ZrCrCN (P3m1)

This crystal was built from ZrMoCN (P3m1; itself made from MoN by substitution) by replacing Mo by Cr.

Method
The geometry is from PBEsol (GPAW, 850 eV cutoff) under symmetry constraints. Single-point runs followed with TPSS (VASP). Values from the machine-learned potential PET-OMat-S and LDA (our DFT code) follow a separate relaxation.

Computing times, on virtual CPUs of a shared Intel Xeon (Granite Rapids) server
Method | k-points | One run
PBEsol (GPAW) | 15×15×7 | 4.1 min on 4 CPUs
LDA (our DFT code) | 15×15×7 | not given
TPSS (VASP) | 15×15×7 | not given
PET-OMat-S | n/a | under 1 s on 1 CPU
One run is the wall time to compute the 4-atom cell from scratch, at fixed geometry with those k-points, plus any analysis of its bands, orbitals and charges, which differs between methods.

The density of states is a broadened average over interpolated bands, and can be 20% or more from the value at the Fermi level itself. The formation energy's elemental references include diamond-cubic C. The Fermi velocity is from interpolated bands, which at times puts it 10 to 20% too low. The spins were started parallel, and another order may lie lower.

Structure
The crystal is trigonal (P3m1). Its primitive cell in POSCAR format:
ZrCrCN
1.0
3.0205 0 0
-1.5103 2.6158 0
0 0 5.3904
C N Zr Cr
1 1 1 1
Direct
0.6667 0.3333 0.7148
0 0 0.269
0.3333 0.6667 0.0078
0.3333 0.6667 0.5083

Properties
Property | PBEsol | PET-OMat-S | TPSS | LDA
Formation energy (eV/atom) | −0.439 | −0.408 | n/a | n/a
Spin moment per atom (μB) | 0.41 | n/a | 0.45 | 0.00
Volume per atom (Å³) | 10.65 | 11.17 | n/a | n/a
Bulk modulus (GPa) | n/a | 176 | n/a | n/a
Density of states at E_F (states/eV per atom) | 0.76 | n/a | 0.66 | 0.77
Mean Fermi velocity (10⁵ m/s) | 2.3 | n/a | 2.7 | 2.8

It has no band gap in PBEsol, and the states at the Fermi level are mainly Cr d.

Stability
At 0 K, PET-OMat-S finds no imaginary vibration in a supercell of 32 atoms.